Relaxed structures from a DFT study of C on O's site in MgO (Fm-3m)

They can include metastable forms and reference structures, such as a clean host or a free molecule. Learned potentials proposed many of the starting structures, and made any amorphous part.

A periodic cell (CMg39O38, charge -1, net moment 1 μB), relaxed in DD-RSH-CAM:
78
Lattice="-6.306 4.204 6.306 -6.306 -6.306 4.204 6.306 4.204 6.306" pbc="T T T"
O -2.106 -2.102 2.102
Mg -2.099 0.002 2.107
O -0.032 -0.028 2.103
Mg -6.303 -6.3 4.21
Mg -4.233 -4.23 4.185
O -4.204 -2.067 4.173
Mg -2.112 -2.11 4.219
Mg -4.202 -0.001 4.201
O -2.102 0.005 4.203
Mg 0.015 0.018 4.193
O -4.203 2.089 4.19
Mg -2.099 2.106 4.207
O -0.028 2.111 4.232
Mg 2.135 2.137 4.227
O -4.203 4.141 6.241
Mg -6.324 -4.17 6.275
C -4.201 -4.198 6.309
Mg -4.231 -2.074 6.338
O -2.067 -2.064 6.309
O -6.37 -2.031 6.308
Mg -6.317 0.012 6.307
O -4.206 0.014 6.306
Mg -2.098 0.003 6.301
O 0.008 0.01 6.31
O -6.296 2.098 6.318
Mg -4.2 2.098 6.299
O -2.1 2.095 6.306
Mg 0.002 2.11 6.303
O 2.106 2.113 6.317
O 4.202 4.211 6.316
O -8.407 -2.1 8.407
Mg -6.3 -2.098 8.406
Mg -2.101 -2.098 8.406
Mg -8.406 0.002 8.412
O -6.304 0.016 8.412
Mg -4.203 0.013 8.416
O -2.107 0.014 8.399
Mg -0.005 0.002 8.4
Mg -6.306 2.109 8.415
O -4.198 2.098 8.409
Mg -2.088 2.1 8.41
O 0.015 2.097 8.399
Mg 2.105 2.103 8.411
O -2.034 4.142 8.409
Mg -4.172 4.188 8.38
Mg 0.009 4.197 8.409
O 2.105 4.214 8.4
O -4.2 -2.03 8.476
O -0.061 0.004 10.446
Mg -8.41 -2.096 10.515
O -6.301 -2.095 10.514
Mg -4.203 -2.086 10.517
O -8.377 0.001 10.482
Mg -6.305 0.005 10.511
O -4.202 0.021 10.526
Mg -2.106 0.005 10.503
O -6.301 2.105 10.513
Mg -4.201 2.112 10.515
O -2.106 2.105 10.513
Mg 0.006 2.104 10.515
O -4.199 4.178 10.545
Mg -2.103 4.212 10.508
O 0.008 4.211 10.51
Mg 0.008 6.311 10.521
O -2.036 6.312 10.576
Mg -8.383 -0.025 12.644
O -6.293 0.001 12.615
Mg -4.201 0.005 12.613
O -2.108 0.008 12.612
Mg -6.306 2.11 12.61
O -4.203 2.102 12.622
Mg -2.107 2.119 12.613
Mg -4.203 4.212 12.613
O -2.113 4.218 12.623
Mg -2.092 6.314 12.622
O -6.299 2.106 14.709
Mg -4.2 2.095 14.709
O -4.204 4.202 14.707

A periodic cell (CMg39O38, charge -2), relaxed in DD-RSH-CAM:
78
Lattice="-6.306 4.204 6.306 -6.306 -6.306 4.204 6.306 4.204 6.306" pbc="T T T"
O -2.112 -2.108 2.087
O -0.08 -0.078 2.102
Mg -2.102 -0.002 2.102
O -4.203 -2.02 4.12
Mg -6.294 -6.293 4.216
Mg -4.201 -4.202 4.242
Mg -2.113 -2.113 4.215
Mg -4.202 0 4.198
O -2.107 0.008 4.2
Mg 0.014 0.016 4.191
O -4.203 2.083 4.185
Mg -2.102 2.107 4.207
Mg 2.101 2.104 4.162
O -0.079 2.106 4.283
O -4.204 4.124 6.223
Mg -6.264 -4.201 6.303
C -4.203 -4.201 6.304
Mg -4.203 -2.14 6.304
O -6.385 -2.02 6.303
O -2.021 -2.019 6.304
Mg -6.309 0.003 6.301
O -4.203 0.011 6.299
Mg -2.096 0.004 6.301
O 0.013 0.011 6.319
O -6.293 2.089 6.313
Mg -4.202 2.101 6.306
O -2.112 2.09 6.313
Mg -0.003 2.108 6.306
O 2.104 2.109 6.313
O -8.413 -2.102 8.401
Mg -6.292 -2.111 8.393
Mg -2.113 -2.111 8.394
Mg -8.402 -0.001 8.406
O -6.293 0.016 8.398
Mg -4.203 0.006 8.404
O -2.113 0.017 8.398
Mg -0.004 -0.002 8.406
Mg -6.309 2.103 8.41
O -4.203 2.096 8.411
Mg -2.096 2.104 8.41
O 0.013 2.095 8.393
Mg 2.103 2.102 8.403
O -2.021 4.127 8.408
Mg -4.204 4.246 8.404
Mg 0.002 4.202 8.409
O 2.103 4.223 8.386
O -4.203 -2.017 8.487
O -8.327 0.001 10.428
O -0.079 0.001 10.429
Mg -8.419 -2.088 10.522
O -6.299 -2.097 10.514
Mg -4.204 -2.095 10.507
O -2.108 -2.097 10.514
Mg -6.304 0 10.504
O -4.203 0.023 10.525
Mg -2.102 0 10.504
O -6.298 2.099 10.511
Mg -4.203 2.107 10.513
O -2.108 2.1 10.511
Mg 0.013 2.091 10.519
Mg -2.113 4.22 10.498
O 0.008 4.212 10.507
Mg 0.002 6.31 10.513
O -4.203 4.127 10.591
O -2.021 6.31 10.589
Mg -8.448 0.003 12.612
O -6.295 0.002 12.611
Mg -4.203 0.002 12.61
O -2.11 0.003 12.61
Mg -6.304 2.109 12.609
O -4.203 2.087 12.631
Mg -2.102 2.109 12.608
Mg -4.202 4.208 12.614
O -2.112 4.215 12.625
Mg -2.096 6.313 12.612
O -6.298 2.102 14.707
Mg -4.202 2.099 14.714
O -4.203 4.201 14.704
